Relaxed structures: Mg7S6Se

The amount of Sb in Mg7S6Se was varied, by putting it in place of one S atom (site 2 of 3) in cells of 28 and 14 atoms. In each cell the atoms and the lattice relaxed.

Sb substituting for S (site 2 of 3) in Mg7S6Se (Imm2), 8.33% Sb, spin-polarized, relaxed in r2SCAN (VASP):
28
Lattice="-0.0009 4.0793 5.7572 0.003 4.008 -5.708 -14.3757 -2.008 2.8589" pbc="T T T"
Mg -8.115 2.029 -2.812
Mg -4.116 2.011 -2.819
S -8.019 4.034 -1.394
S -4.123 4.028 -1.396
Se -0.058 3.984 -1.394
Mg -6.198 0.009 0.035
Mg -2.229 0.021 0.049
Mg -2.172 4.043 0.079
Mg -9.934 4.077 0.105
Mg -6.078 4.052 0.081
S -10.13 1.999 1.448
S -6.201 2.026 1.462
S -2.317 2.029 1.451
S -10.073 6.094 1.468
S -6.116 6.075 1.494
S -2.125 6.071 1.472
Mg -12.21 2.223 2.686
Mg -12.215 5.933 2.669
Mg -0.009 6.072 2.732
Mg -0.337 2.072 2.848
Mg -8.165 2.037 2.929
Mg -4.246 2.049 2.938
S -12.252 4.044 4.299
S -8.189 4.07 4.33
S -4.208 4.07 4.344
Se -0.135 4.095 4.343
Sb -12.3 -0.102 4.439
Mg -10.21 4.079 5.734

Sb substituting for S (site 2 of 3) in Mg7S6Se (Imm2), 8.33% Sb, spin-polarized, relaxed in PBEsol (VASP) (doubtful):
28
Lattice="-0.0019 3.9997 5.782 0.0014 3.9899 -5.7751 -14.362 -1.9943 2.8917" pbc="T T T"
Mg -8.103 2.01 -2.851
Mg -4.11 1.997 -2.858
Se -0.077 3.949 -1.421
S -8.002 3.992 -1.421
S -4.123 3.988 -1.421
Mg -6.193 0.002 0.03
Mg -2.227 0.013 0.042
Mg -9.918 4.001 0.076
Mg -6.069 3.993 0.06
Mg -2.174 3.985 0.052
S -10.107 1.969 1.446
S -6.203 1.993 1.47
S -2.337 1.999 1.457
S -10.069 6.024 1.454
S -6.109 5.997 1.479
S -2.125 5.994 1.455
Mg -12.197 2.139 2.679
Mg -12.194 5.864 2.66
Mg -0.008 5.993 2.706
Mg -8.165 1.985 2.938
Mg -0.359 2.008 2.853
Mg -4.258 1.999 2.951
S -12.238 4.001 4.313
S -8.18 3.999 4.345
S -4.204 4.003 4.363
Se -0.114 4.042 4.365
Sb -12.297 -0.014 4.495
Mg -10.197 4 5.748

Sb substituting for S (site 2 of 3) in Mg7S6Se (Imm2), 16.7% Sb, relaxed in r2SCAN (VASP):
14
Lattice="0 -3.9016 0 -0.0032 0 5.947 -14.6466 1.9508 2.9815" pbc="T T T"
S -6.262 -1.951 1.546
S -2.364 -1.951 1.525
Mg -0.351 -1.951 2.895
Mg -8.231 -1.951 3.032
Mg -4.302 -1.951 3.032
S -8.159 0 4.503
S -4.261 0 4.516
Se -0.225 0 4.514
Sb -12.515 0 4.591
Mg -10.091 0 5.992
Mg -6.217 0 6.004
Mg -2.311 0 6.009
S -10.169 -1.951 7.462
Mg -12.448 -1.951 8.357

Sb substituting for S (site 2 of 3) in Mg7S6Se (Imm2), 16.7% Sb, relaxed in PBEsol (VASP):
14
Lattice="0 -3.8813 0 -0.0032 0 5.939 -14.6708 1.9406 2.9774" pbc="T T T"
S -6.274 -1.941 1.55
S -2.377 -1.941 1.529
Mg -0.355 -1.941 2.881
Mg -8.243 -1.941 3.027
Mg -4.314 -1.941 3.029
S -8.166 0 4.501
S -4.269 0 4.516
Se -0.223 0 4.517
Sb -12.538 0 4.59
Mg -10.106 0 5.975
Mg -6.225 0 5.997
Mg -2.317 0 6
S -10.179 -1.941 7.455
Mg -12.463 -1.941 8.325

Sb substituting for S (site 2 of 3) in Mg7S6Se (Imm2), 16.7% Sb, relaxed in LDA (CP2K):
14
Lattice="0 -3.8827 0 -0.0004 0 5.9334 -14.6004 1.9413 2.9678" pbc="T T T"
S -6.25 -1.941 1.534
S -2.358 -1.941 1.53
Mg -0.333 -1.941 2.881
Mg -8.214 -1.941 3.012
Mg -4.301 -1.941 3.025
S -8.128 0 4.481
S -4.244 0 4.507
Se -0.214 0 4.505
Sb -12.464 0 4.591
Mg -10.05 0 5.966
Mg -6.201 0 5.977
Mg -2.299 0 5.997
S -10.141 -1.941 7.439
Mg -12.409 -1.941 8.348
